Relaxed structures: NaMgSb

In NaMgSb, every Sb atom was replaced by P or As. Each began in the structure of NaMgSb, and the atoms and the lattice relaxed within its symmetry.

NaMgSb (F-43m), relaxed in LDA (VASP):
{"group": "F-43m", "cell": {"a": 6.834}, "sites": [["Mg", "4b", 0, 0, 0.5], ["Na", "4a", 0, 0, 0], ["Sb", "4c", 0.25, 0.25, 0.25]]}

NaMgSb (F-43m), relaxed in rSCAN (GPAW):
{"group": "F-43m", "cell": {"a": 6.943}, "sites": [["Mg", "4b", 0, 0, 0.5], ["Na", "4a", 0, 0, 0], ["Sb", "4c", 0.25, 0.25, 0.25]]}

NaMgP (F-43m), relaxed in LDA (VASP):
{"group": "F-43m", "cell": {"a": 6.242}, "sites": [["Mg", "4b", 0, 0, 0.5], ["Na", "4a", 0, 0, 0], ["P", "4c", 0.25, 0.25, 0.25]]}

NaMgP (F-43m), relaxed in WC (SIESTA):
{"group": "F-43m", "cell": {"a": 6.35}, "sites": [["Mg", "4b", 0, 0, 0.5], ["Na", "4a", 0, 0, 0], ["P", "4c", 0.25, 0.25, 0.25]]}

NaMgAs (F-43m), relaxed in LDA (VASP):
{"group": "F-43m", "cell": {"a": 6.408}, "sites": [["As", "4c", 0.25, 0.25, 0.25], ["Mg", "4b", 0, 0, 0.5], ["Na", "4a", 0, 0, 0]]}

NaMgAs (F-43m), relaxed in WC (SIESTA):
{"group": "F-43m", "cell": {"a": 6.518}, "sites": [["As", "4c", 0.25, 0.25, 0.25], ["Mg", "4b", 0, 0, 0.5], ["Na", "4a", 0, 0, 0]]}

NaMgAs (F-43m), held on the lattice of NaMgSb, relaxed in r2SCAN (VASP):
{"group": "F-43m", "cell": {"a": 6.934}, "sites": [["As", "4c", 0.25, 0.25, 0.25], ["Mg", "4b", 0, 0, 0.5], ["Na", "4a", 0, 0, 0]]}

NaMgAs (F-43m), held on the lattice of NaMgSb, relaxed in PBEsol (Quantum ESPRESSO):
{"group": "F-43m", "cell": {"a": 6.917}, "sites": [["As", "4c", 0.25, 0.25, 0.25], ["Mg", "4b", 0, 0, 0.5], ["Na", "4a", 0, 0, 0]]}

NaMgAs (F-43m), held on the lattice of NaMgSb, relaxed in LDA (VASP):
{"group": "F-43m", "cell": {"a": 6.834}, "sites": [["As", "4c", 0.25, 0.25, 0.25], ["Mg", "4b", 0, 0, 0.5], ["Na", "4a", 0, 0, 0]]}

NaMgAs (F-43m), held on the lattice of NaMgSb, relaxed in rSCAN (GPAW):
{"group": "F-43m", "cell": {"a": 6.943}, "sites": [["As", "4c", 0.25, 0.25, 0.25], ["Mg", "4b", 0, 0, 0.5], ["Na", "4a", 0, 0, 0]]}

NaMgAs (F-43m), held on the lattice of NaMgSb, relaxed in WC (SIESTA):
{"group": "F-43m", "cell": {"a": 6.937}, "sites": [["As", "4c", 0.25, 0.25, 0.25], ["Mg", "4b", 0, 0, 0.5], ["Na", "4a", 0, 0, 0]]}
